Crystal record: In4Ga3N3As4 (R3m)

In4Ga3N3As4 was built from In4Ga3P3As4 (R3m; itself made from InAs by substitution) by replacing P by N.

r2SCAN: meta-GGA DFT, gave the structure
HSE06: hybrid DFT, relaxed for itself
PBEsol: plane-wave DFT, relaxed for itself

Computing times, on virtual CPUs of a shared AMD EPYC server
Method | k-points | One run
r2SCAN | 9×9×9 | 4.6 min on 2 CPUs
PBEsol | 9×9×9 | 2.2 min on 2 CPUs
HSE06 | 9×9×9 | 2.6 min on 16 CPUs
One run is the wall time to compute the 14-atom cell from scratch, at fixed geometry with those k-points, plus any analysis of its bands, orbitals and charges, which differs between methods.

A machine-learned potential finds that this structure, once disturbed, distorts and gains at least 26 meV per atom. HSE06 tends to make a metal's bands too wide and its moments too large, so a GGA is often nearer to measurement. The density of states is a broadened average over interpolated bands, and can be 20% or more from the value at the Fermi level itself.

The crystal is trigonal, R3m (No. 160, hexagonal axes), with a = 3.839 Å, c = 66.717 Å. Its sites are N 3a (0, 0, 0.0097), 3a (0, 0, 0.7124), 3a (0, 0, 0.4201); Ga 3a (0, 0, 0.6837), 3a (0, 0, 0.8154), 3a (0, 0, 0.2561); As 3a (0, 0, 0.1354), 3a (0, 0, 0.8519), 3a (0, 0, 0.5758), 3a (0, 0, 0.2922); In 3a (0, 0, 0.3876), 3a (0, 0, 0.0955), 3a (0, 0, 0.5367), 3a (0, 0, 0.9775).

At 0 K, r2SCAN finds no imaginary vibration at the zone centre, though the machine-learned potential PET-OMAD-S finds it unstable, with imaginary vibration in a supercell of 56 atoms (down to 35i cm⁻¹).

Method | Formation energy (eV/atom) | Volume per atom (Å³) | Density of states within 0.4 eV of E_F (states/eV per atom) | Highest phonon at Γ (cm⁻¹)
r2SCAN | −0.091 | 20.28 | 0.08 | 612
HSE06 | −0.007 | 20.26 | 0.06 | n/a
PBEsol | 0.020 | 20.11 | 0.10 | 590

It has no band gap in r2SCAN. It has none in HSE06 either.